Relaxed structures: Fe3Co10Pt

Biaxial strain was applied to Fe3Co10Pt in the (0001) plane. Positive strain is tensile. The atoms and the rest of the lattice relaxed, so that the only stress is the imposed one.

Fe3Co10Pt (P3m1), -2% biaxial strain in the (0001) plane, spin-polarized, relaxed in PBEsol:
{"group": "P3m1", "cell": {"a": 2.458, "c": 28.658}, "sites": [["Co", "1b", "1/3", "2/3", 0.0346], ["Co", "1b", "1/3", "2/3", 0.1783], ["Co", "1b", "1/3", "2/3", 0.4596], ["Co", "1b", "1/3", "2/3", 0.8963], ["Co", "1c", "2/3", "1/3", 0.247], ["Co", "1c", "2/3", "1/3", 0.39], ["Co", "1c", "2/3", "1/3", 0.5276], ["Co", "1c", "2/3", "1/3", 0.6856], ["Co", "1c", "2/3", "1/3", 0.8274], ["Co", "1c", "2/3", "1/3", 0.9657], ["Fe", "1b", "1/3", "2/3", 0.319], ["Fe", "1b", "1/3", "2/3", 0.7559], ["Fe", "1c", "2/3", "1/3", 0.1063], ["Pt", "1b", "1/3", "2/3", 0.6067]]}

Fe3Co10Pt (P3m1), -1% biaxial strain in the (0001) plane, spin-polarized, relaxed in PBEsol:
{"group": "P3m1", "cell": {"a": 2.484, "c": 28.502}, "sites": [["Co", "1b", "1/3", "2/3", 0.0345], ["Co", "1b", "1/3", "2/3", 0.1783], ["Co", "1b", "1/3", "2/3", 0.4597], ["Co", "1b", "1/3", "2/3", 0.8963], ["Co", "1c", "2/3", "1/3", 0.247], ["Co", "1c", "2/3", "1/3", 0.3902], ["Co", "1c", "2/3", "1/3", 0.5277], ["Co", "1c", "2/3", "1/3", 0.6855], ["Co", "1c", "2/3", "1/3", 0.8273], ["Co", "1c", "2/3", "1/3", 0.9657], ["Fe", "1b", "1/3", "2/3", 0.3191], ["Fe", "1b", "1/3", "2/3", 0.7558], ["Fe", "1c", "2/3", "1/3", 0.1063], ["Pt", "1b", "1/3", "2/3", 0.6067]]}

Fe3Co10Pt (P3m1), +1% biaxial strain in the (0001) plane, spin-polarized, relaxed in PBEsol:
{"group": "P3m1", "cell": {"a": 2.534, "c": 28.156}, "sites": [["Co", "1b", "1/3", "2/3", 0.0345], ["Co", "1b", "1/3", "2/3", 0.1783], ["Co", "1b", "1/3", "2/3", 0.4599], ["Co", "1b", "1/3", "2/3", 0.8962], ["Co", "1c", "2/3", "1/3", 0.2469], ["Co", "1c", "2/3", "1/3", 0.3903], ["Co", "1c", "2/3", "1/3", 0.5279], ["Co", "1c", "2/3", "1/3", 0.6854], ["Co", "1c", "2/3", "1/3", 0.8272], ["Co", "1c", "2/3", "1/3", 0.9656], ["Fe", "1b", "1/3", "2/3", 0.3191], ["Fe", "1b", "1/3", "2/3", 0.7557], ["Fe", "1c", "2/3", "1/3", 0.1062], ["Pt", "1b", "1/3", "2/3", 0.6068]]}

Fe3Co10Pt (P3m1), +2% biaxial strain in the (0001) plane, spin-polarized, relaxed in PBEsol:
{"group": "P3m1", "cell": {"a": 2.559, "c": 27.959}, "sites": [["Co", "1b", "1/3", "2/3", 0.0347], ["Co", "1b", "1/3", "2/3", 0.1784], ["Co", "1b", "1/3", "2/3", 0.4598], ["Co", "1b", "1/3", "2/3", 0.8962], ["Co", "1c", "2/3", "1/3", 0.247], ["Co", "1c", "2/3", "1/3", 0.3901], ["Co", "1c", "2/3", "1/3", 0.5279], ["Co", "1c", "2/3", "1/3", 0.6854], ["Co", "1c", "2/3", "1/3", 0.8271], ["Co", "1c", "2/3", "1/3", 0.9657], ["Fe", "1b", "1/3", "2/3", 0.319], ["Fe", "1b", "1/3", "2/3", 0.7556], ["Fe", "1c", "2/3", "1/3", 0.1064], ["Pt", "1b", "1/3", "2/3", 0.6068]]}

Fe3Co10Pt (P3m1), +2% biaxial strain in the (0001) plane, other dimensions held, spin-polarized, relaxed in PBEsol:
{"group": "P3m1", "cell": {"a": 2.559, "c": 28.335}, "sites": [["Co", "1b", "1/3", "2/3", 0.0343], ["Co", "1b", "1/3", "2/3", 0.1786], ["Co", "1b", "1/3", "2/3", 0.46], ["Co", "1b", "1/3", "2/3", 0.8961], ["Co", "1c", "2/3", "1/3", 0.2469], ["Co", "1c", "2/3", "1/3", 0.3906], ["Co", "1c", "2/3", "1/3", 0.5279], ["Co", "1c", "2/3", "1/3", 0.6852], ["Co", "1c", "2/3", "1/3", 0.8272], ["Co", "1c", "2/3", "1/3", 0.9655], ["Fe", "1b", "1/3", "2/3", 0.3193], ["Fe", "1b", "1/3", "2/3", 0.7556], ["Fe", "1c", "2/3", "1/3", 0.1062], ["Pt", "1b", "1/3", "2/3", 0.6067]]}
